Relaxed structures: TiCo2Sn

Biaxial strain was applied to TiCo2Sn in the (110) plane. Positive strain is tensile. The atoms and the rest of the lattice relaxed, so that the only stress is the imposed one.

TiCo2Sn (Fm-3m), -1.5% biaxial strain in the (110) plane, spin-polarized, relaxed in PBEsol (VASP):
{"group": "Immm", "cell": {"a": 4.182, "b": 4.296, "c": 5.914}, "sites": [["Co", "4j", 0, 0.5, 0.2478], ["Sn", "2a", 0, 0, 0], ["Ti", "2c", 0, 0, 0.5]]}

TiCo2Sn (Fm-3m), -1.5% biaxial strain in the (110) plane, spin-polarized, relaxed in LDA (SIESTA) (doubtful):
{"group": "Immm", "cell": {"a": 4.149, "b": 4.274, "c": 5.867}, "sites": [["Co", "4j", 0, 0.5, 0.2462], ["Sn", "2a", 0, 0, 0], ["Ti", "2c", 0, 0, 0.5]]}

TiCo2Sn (Fm-3m), +1.5% biaxial strain in the (110) plane, spin-polarized, relaxed in PBEsol (VASP):
{"group": "Immm", "cell": {"a": 4.195, "b": 4.309, "c": 6.094}, "sites": [["Co", "4j", 0, 0.5, 0.2478], ["Sn", "2a", 0, 0, 0], ["Ti", "2c", 0, 0, 0.5]]}

TiCo2Sn (Fm-3m), +1.5% biaxial strain in the (110) plane, spin-polarized, relaxed in LDA (SIESTA) (doubtful):
{"group": "Immm", "cell": {"a": 4.151, "b": 4.275, "c": 6.046}, "sites": [["Co", "4j", 0, 0.5, 0.2459], ["Sn", "2a", 0, 0, 0], ["Ti", "2c", 0, 0, 0.5]]}

TiCo2Sn (Fm-3m), +3% biaxial strain in the (110) plane, spin-polarized, relaxed in PBEsol (VASP):
{"group": "Immm", "cell": {"a": 4.145, "b": 4.373, "c": 6.184}, "sites": [["Co", "4j", 0, 0.5, 0.2456], ["Sn", "2a", 0, 0, 0], ["Ti", "2c", 0, 0, 0.5]]}

TiCo2Sn (Fm-3m), +3% biaxial strain in the (110) plane, spin-polarized, relaxed in LDA (SIESTA) (doubtful):
{"group": "Immm", "cell": {"a": 4.076, "b": 4.338, "c": 6.135}, "sites": [["Co", "4j", 0, 0.5, 0.2406], ["Sn", "2a", 0, 0, 0], ["Ti", "2c", 0, 0, 0.5]]}

TiCo2Sn (Fm-3m), +3% biaxial strain in the (110) plane, other dimensions held, spin-polarized, relaxed in PBEsol (VASP):
{"group": "Immm", "cell": {"a": 4.245, "b": 4.373, "c": 6.184}, "sites": [["Co", "4j", 0, 0.5, 0.2476], ["Sn", "2a", 0, 0, 0], ["Ti", "2c", 0, 0, 0.5]]}

TiCo2Sn (Fm-3m), +3% biaxial strain in the (110) plane, other dimensions held, spin-polarized, relaxed in LDA (SIESTA):
{"group": "Immm", "cell": {"a": 4.212, "b": 4.338, "c": 6.135}, "sites": [["Co", "4j", 0, 0.5, 0.2457], ["Sn", "2a", 0, 0, 0], ["Ti", "2c", 0, 0, 0.5]]}
